Relaxed structures: TiNbMoSi6

One point defect at a time was put into TiNbMoSi6: Ti vacancy; Mo-on-Ti antisite; Ti-on-Nb antisite. The perfect cell has 36 atoms. Its lattice was held, and the atoms relaxed.

A neutral Ti vacancy in TiNbMoSi6 (P2), 36-atom cell, relaxed in PBEsol (VASP):
{"group": "C2", "cell": {"a": 9.42, "b": 12.987, "c": 8.122, "beta": 90.08}, "sites": [["Mo", "2b", 0, 0.2909, 0.5], ["Mo", "2b", 0, 0.7894, 0.5], ["Mo", "4c", 0.2494, 0.2935, 0.9981], ["Nb", "4c", 0.1271, 0.4567, 0.2519], ["Nb", "4c", 0.1272, 0.9601, 0.2479], ["Si", "4c", 0.0019, 0.7857, 0.1562], ["Si", "4c", 0.0035, 0.291, 0.8334], ["Si", "4c", 0.0077, 0.6248, 0.6743], ["Si", "4c", 0.0085, 0.127, 0.6732], ["Si", "4c", 0.1176, 0.4636, 0.9228], ["Si", "4c", 0.1228, 0.9579, 0.5883], ["Si", "4c", 0.1245, 0.4574, 0.5886], ["Si", "4c", 0.1252, 0.9578, 0.9105], ["Si", "4c", 0.2368, 0.6288, 0.8305], ["Si", "4c", 0.2437, 0.126, 0.8314], ["Si", "4c", 0.2472, 0.2905, 0.6697], ["Si", "4c", 0.2479, 0.7903, 0.6662], ["Ti", "2a", 0, 0.1241, 0], ["Ti", "4c", 0.2492, 0.6246, 0.5003]]}

A neutral Mo-on-Ti antisite in TiNbMoSi6 (P2), 36-atom cell, relaxed in PBEsol (VASP):
36
Lattice="-4.7099 6.4933 0.0149 -4.7099 -6.4933 0.0149 0.0365 0 8.1217" pbc="T T T"
Nb -7.061 -1.098 0.036
Si -5.823 -3.271 0.662
Si -8.282 1.087 0.698
Si -3.551 1.099 0.685
Si -5.83 3.226 0.671
Si -4.7 -1.081 1.318
Si -4.715 5.404 1.326
Mo -3.523 -3.248 2.042
Mo -1.193 1.08 2.017
Ti -3.523 3.253 2.042
Mo -5.854 1.08 2.066
Si -7.042 -1.09 2.772
Si -2.347 -1.081 2.765
Si -5.927 -3.267 3.427
Si -8.184 1.087 3.415
Si -3.496 1.099 3.399
Si -5.933 3.222 3.436
Nb -4.696 -1.081 4.1
Nb -4.695 5.396 4.062
Si -3.451 -3.254 4.722
Si -1.182 1.103 4.721
Si -3.429 3.231 4.722
Si -5.899 1.101 4.754
Si -7.048 -1.079 5.405
Si -2.322 -1.075 5.374
Ti -5.851 -3.239 6.098
Mo -8.215 1.106 6.117
Mo -3.505 1.077 6.103
Ti -5.869 3.255 6.122
Si -4.688 -1.075 6.831
Si -4.672 5.414 6.815
Si -3.559 -3.254 7.483
Si -5.828 1.103 7.484
Si -1.111 1.101 7.451
Si -3.581 3.231 7.483
Nb -2.314 -1.081 8.105

A neutral Ti-on-Nb antisite in TiNbMoSi6 (P2), 36-atom cell, relaxed in PBEsol (VASP):
{"group": "C2", "cell": {"a": 9.42, "b": 12.987, "c": 8.122, "beta": 90.08}, "sites": [["Mo", "4c", 0.124, 0.1666, 0.7504], ["Mo", "4c", 0.125, 0.6658, 0.7503], ["Nb", "2a", 0, 0.8345, 0], ["Nb", "4c", 0.2496, 0.8343, 0.4995], ["Si", "4c", 0.0001, 0.3332, 0.3377], ["Si", "4c", 0.0005, 0.8329, 0.6624], ["Si", "4c", 0.1169, 0.0017, 0.5793], ["Si", "4c", 0.117, 0.5015, 0.5787], ["Si", "4c", 0.1224, 0.6654, 0.4169], ["Si", "4c", 0.1226, 0.1656, 0.4172], ["Si", "4c", 0.1252, 0.1668, 0.0829], ["Si", "4c", 0.1275, 0.6654, 0.0827], ["Si", "4c", 0.13, 0.5003, 0.9219], ["Si", "4c", 0.1338, 0.0021, 0.9213], ["Si", "4c", 0.2477, 0.3327, 0.1596], ["Si", "4c", 0.248, 0.3329, 0.8401], ["Ti", "2a", 0, 0.334, 0], ["Ti", "4c", 0.1245, 0.4992, 0.2497], ["Ti", "4c", 0.1257, 0.9993, 0.25]]}
